Relaxed structures: KO4Cl

Films of KO4Cl with (001) faces were cut to different thicknesses. Each has the bulk's composition, and bare surfaces. The in-plane lattice was held at the bulk's, and all atoms relaxed.

KO4Cl (Pnma), relaxed in PBE (VASP):
{"group": "Pnma", "cell": {"a": 9.041, "b": 5.807, "c": 7.428}, "sites": [["Cl", "4c", 0.0678, 0.25, 0.8115], ["K", "4c", 0.1812, 0.25, 0.3394], ["O", "4c", 0.0747, 0.75, 0.0982], ["O", "4c", 0.1883, 0.25, 0.9427], ["O", "8d", 0.0805, 0.0444, 0.6968]]}

The (001) surface of KO4Cl (Pnma), 3.7 Å film, relaxed in PBE (VASP):
12
Lattice="9.0374 0 0 0 5.8089 0 0 0 15.8672" pbc="T T F"
O 2.695 4.357 6.575
O 5.104 4.357 6.581
Cl 3.897 4.357 7.397
O 8.414 3.151 7.616
O 8.414 5.562 7.616
K 1.635 1.452 7.936
K 6.154 1.452 7.931
O 3.895 3.151 8.251
O 3.895 5.562 8.251
Cl 8.416 4.357 8.47
O 0.585 4.357 9.287
O 7.213 4.357 9.293

The (001) surface of KO4Cl (Pnma), 7.4 Å film, relaxed in PBE (VASP):
24
Lattice="9.0374 0 0 0 5.8089 0 0 0 19.5842" pbc="T T F"
O 2.693 4.357 6.487
O 5.095 4.357 6.596
Cl 3.866 4.357 7.355
K 1.581 1.452 7.534
O 8.326 3.155 7.484
O 8.326 5.558 7.484
O 3.814 3.159 8.229
O 3.814 5.555 8.229
Cl 8.389 4.357 8.316
K 6.148 1.452 8.687
O 0.6 4.357 9.078
O 7.242 4.357 9.238
O 1.795 1.452 10.346
O 8.437 1.452 10.507
K 2.889 4.357 10.897
Cl 0.648 1.452 11.268
O 5.224 0.254 11.355
O 5.224 2.65 11.355
O 0.712 0.251 12.1
O 0.712 2.654 12.1
K 7.456 4.357 12.05
Cl 5.171 1.452 12.229
O 3.943 1.452 12.988
O 6.344 1.452 13.097

The (001) surface of KO4Cl (Pnma), 11.2 Å film, relaxed in PBE (VASP):
36
Lattice="9.0374 0 0 0 5.8089 0 0 0 23.3012" pbc="T T F"
O 2.74 4.357 6.453
O 5.137 4.357 6.646
Cl 3.881 4.357 7.363
K 1.589 1.452 7.491
O 8.335 3.156 7.522
O 8.335 5.557 7.522
O 3.802 3.158 8.232
O 3.802 5.555 8.232
Cl 8.425 4.357 8.358
K 6.174 1.452 8.58
O 0.668 4.357 9.064
O 7.316 4.357 9.317
O 1.766 1.452 10.3
O 8.415 1.452 10.504
K 2.889 4.357 10.95
O 5.238 0.259 11.216
Cl 0.635 1.452 11.232
O 5.238 2.646 11.216
O 0.719 0.259 12.085
Cl 5.153 1.452 12.069
O 0.719 2.646 12.085
K 7.407 4.357 12.351
O 3.897 1.452 12.797
O 6.285 1.452 13.001
O 2.798 4.357 13.984
O 5.186 4.357 14.238
K 1.655 1.452 14.721
Cl 3.906 4.357 14.943
O 8.32 3.158 15.069
O 8.32 5.555 15.069
K 6.108 1.452 15.81
O 3.816 3.156 15.779
O 3.816 5.557 15.779
Cl 8.4 4.357 15.938
O 0.618 4.357 16.656
O 7.259 4.357 16.848
